RuIr2NbO8 (Cmm2)

The starting structure is that of RuO2 (P4_2/mnm), with 1/2 of the Ru replaced by Ir and 1/4 of the Ru replaced by Nb in one ordered arrangement.

Method
Structure relaxed by PBEsol in the program VASP. Relaxed separately: the machine-learned potential SevenNet-l3i5.

Computing times, on virtual CPUs of a shared server
Method | k-points | One run
PBEsol (VASP) | 7×7×5 | 5.2 min on 1 CPU
SevenNet-l3i5 | n/a | under 1 s on 1 CPU
One run is the wall time to compute the 12-atom cell from scratch, at fixed geometry with those k-points, plus any analysis of its bands, orbitals and charges, which differs between methods.

A machine-learned potential finds that this structure, once disturbed, distorts and gains at least 5 meV per atom. The density of states is a broadened average over interpolated bands, and can be 20% or more from the value at the Fermi level itself.

Structure
data_RuIr2NbO8
_symmetry_space_group_name_H-M 'Cmm2'
_symmetry_Int_Tables_number 35
_cell_length_a 6.443
_cell_length_b 6.563
_cell_length_c 6.166
_cell_angle_alpha 90
_cell_angle_beta 90
_cell_angle_gamma 90
loop_
_atom_site_label
_atom_site_fract_x
_atom_site_fract_y
_atom_site_fract_z
O1 0.1947 0 0.7467
O2 0 0.3064 0.0057
O3 0.1918 0 0.2507
O4 0 0.2952 0.4919
Nb1 0 0.5 0.2619
Ru1 0 0 0.5039
Ir1 0 0.5 0.7467
Ir2 0 0 0.9974

Properties
Method | Formation energy (eV/atom) | Volume per atom (Å³) | Bulk modulus (GPa) | Density of states within 0.4 eV of E_F (states/eV per atom)
PBEsol | −1.417 | 10.86 | n/a | 0.43
SevenNet-l3i5 | −1.284 | 11.25 | 226 | n/a

It has no band gap in PBEsol, and the states at the Fermi level are mainly Ru d, O p and Ir d.

Stability
At 0 K, SevenNet-l3i5 finds no imaginary vibration in a supercell of 48 atoms.